Trigonal Ga5N2P3 from first principles

The starting structure is that of GaP (F-43m), with 2/5 of the P replaced by N in one ordered arrangement.

We optimised the atoms and lattice with plane-wave r2SCAN in our DFT code, keeping the symmetry. For comparison we relaxed it with PBEsol (our DFT code) and the machine-learned potential PET-MAD-S 1.6+D3(BJ).

Computing times, on virtual CPUs of a shared AMD EPYC server
Method | k-points | One run
r2SCAN (our DFT code) | 8×8×8 | 85 s on 1 CPU
r2SCAN (VASP) | 8×8×8 | not given
PBEsol (our DFT code) | 8×8×8 | 51 s on 1 CPU
mTASK (VASP) | 8×8×8 | not given
N12-SX (VASP) | 4×4×4 | not given
HSE06 (our DFT code) | 4×4×4 | 49 s on 2 CPUs
PET-MAD-S 1.6+D3(BJ) | n/a | under 1 s on 1 CPU
One run is the wall time to compute the 10-atom cell from scratch, at fixed geometry with those k-points, plus any analysis of its bands, orbitals and charges, which differs between methods.

The formation energy's elemental references include orthorhombic P. The hardness isn't simulated, but is estimated as 0.151 times the shear modulus, by Teter's empirical rule. In tests on known covalent crystals, that was typically within 20% of the measured hardness, and at times 50% off. It leaves out the hardening of real samples by alloying, dopants and other defects.

Method | Formation energy (eV/atom) | Volume per atom (Å³) | Bulk modulus (GPa) | Vickers hardness estimate (GPa)
r2SCAN | −0.318 | 16.53 | n/a | n/a
PBEsol | −0.244 | 16.44 | 104 | 8.4
PET-MAD-S 1.6+D3(BJ) | −0.356 | 16.26 | 113 | 9.7

It has no band gap in r2SCAN. mBJ in the program VASP has no result, as it failed a test of convergence.

At 0 K, r2SCAN finds no imaginary vibration at the zone centre.

The crystal is trigonal (R3m). Its primitive cell in fractional coordinates:
a, b, c = 3.6, 3.6, 14.874 Å; α, β, γ = 96.95°, 90°, 60°
N 0.5451 0.9099 0.3648
N 0.1557 0.6886 0.5329
P 0.9436 0.1128 0.1692
P 0.757 0.486 0.729
P 0.3503 0.2993 0.949
Ga 0.9963 0.0074 0.0112
Ga 0.5892 0.8215 0.2323
Ga 0.1995 0.6009 0.4014
Ga 0.8101 0.3798 0.5697
Ga 0.4031 0.1938 0.7906